Crystal record: Au3SnBiSb (Cmcm)

This crystal was built from Au3SnSb2 (I4/mmm) by replacing 50% of the Sb by Bi in an ordered pattern.

r2SCAN: meta-GGA DFT (our DFT code), gave the structure
HSE06: hybrid DFT (our DFT code), relaxed for itself
PBEsol: plane-wave DFT (our DFT code), relaxed for itself
MACE-MPA-0: machine-learned potential, relaxed for itself

Computing times, on virtual CPUs of a shared AMD EPYC server
Method | k-points | One run
r2SCAN (our DFT code) | 5×5×5 | 1.7 min on 1 CPU
r2SCAN (VASP) | 5×5×5 | not given
PBEsol (our DFT code) | 5×5×5 | 57 s on 1 CPU
r2SCAN-L (VASP) | 5×5×5 | not given
r2SCAN+SOC (our DFT code) | 5×5×5 | 71 s on 4 CPUs
HSE06 (our DFT code) | 5×5×5 | 73 s on 8 CPUs
HISS (our DFT code) | 5×5×5 | 2.5 min on 8 CPUs
MACE-MPA-0 | n/a | under 1 s on 1 CPU
One run is the wall time to compute the 12-atom cell from scratch, at fixed geometry with those k-points, plus any analysis of its bands, orbitals and charges, which differs between methods.

A machine-learned potential finds that this structure, once disturbed, distorts and gains at least 21 meV per atom. HSE06 tends to make a metal's bands too wide and its moments too large, so a GGA is often nearer to measurement. The density of states is a broadened average over interpolated bands, and can be 20% or more from the value at the Fermi level itself. A review of the runs doubts the volume per atom, density of states and formation energy from HISS (our DFT code), as this method may have relaxed the cell to another structure than the given one.

The crystal is orthorhombic, Cmcm (No. 63), with a = 5.767 Å, b = 17.336 Å, c = 5.774 Å. Its sites are Sn 4c (0, 0.2541, 1/4); Bi 4c (0, 0.0891, 3/4); Sb 4c (0, 0.5872, 1/4); Au 4c (0, 0.7462, 1/4), 4c (0, 0.0859, 1/4), 4c (0, 0.4207, 1/4).

Formation energy (eV/atom): r2SCAN gives −0.023, HSE06 gives 0.009, PBEsol gives −0.057, MACE-MPA-0 gives −0.075
Volume per atom (Å³): r2SCAN gives 24.05, HSE06 gives 24.12, PBEsol gives 23.44, MACE-MPA-0 gives 24.88
Bulk modulus (GPa): PBEsol gives 87, MACE-MPA-0 gives 65
Density of states within 0.4 eV of E_F (states/eV per atom): r2SCAN gives 0.44, HSE06 gives 0.39, PBEsol gives 0.45
Shear modulus (GPa): PBEsol gives 19, MACE-MPA-0 gives 11
Debye temperature from elasticity (K): PBEsol gives 147, MACE-MPA-0 gives 114

It has no band gap in r2SCAN. It has none in HSE06 or HISS either.

At 0 K, r2SCAN finds no imaginary vibration at the zone centre.